Relaxed structures: TiNbO4

Hydrostatic pressure was applied to TiNbO4. The atoms and the lattice relaxed at each pressure.

TiNbO4 (I-4m2), at 2.5 GPa, spin-polarized, relaxed in PBEsol (VASP):
{"group": "I-4m2", "cell": {"a": 3.899, "c": 9.408}, "sites": [["Nb", "2a", 0, 0, 0], ["O", "4e", 0, 0, 0.2136], ["O", "4f", 0, 0.5, 0.0371], ["Ti", "2c", 0, 0.5, 0.25]]}

TiNbO4 (I-4m2), at 5 GPa, relaxed in PBEsol (VASP):
{"group": "I-4m2", "cell": {"a": 3.907, "c": 9.116}, "sites": [["Nb", "2a", 0, 0, 0], ["O", "4e", 0, 0, 0.2203], ["O", "4f", 0, 0.5, 0.0311], ["Ti", "2c", 0, 0.5, 0.25]]}

TiNbO4 (I-4m2), at 7.5 GPa, relaxed in PBEsol (VASP):
{"group": "I-4m2", "cell": {"a": 3.909, "c": 8.835}, "sites": [["Nb", "2a", 0, 0, 0], ["O", "4e", 0, 0, 0.2281], ["O", "4f", 0, 0.5, 0.0233], ["Ti", "2c", 0, 0.5, 0.25]]}
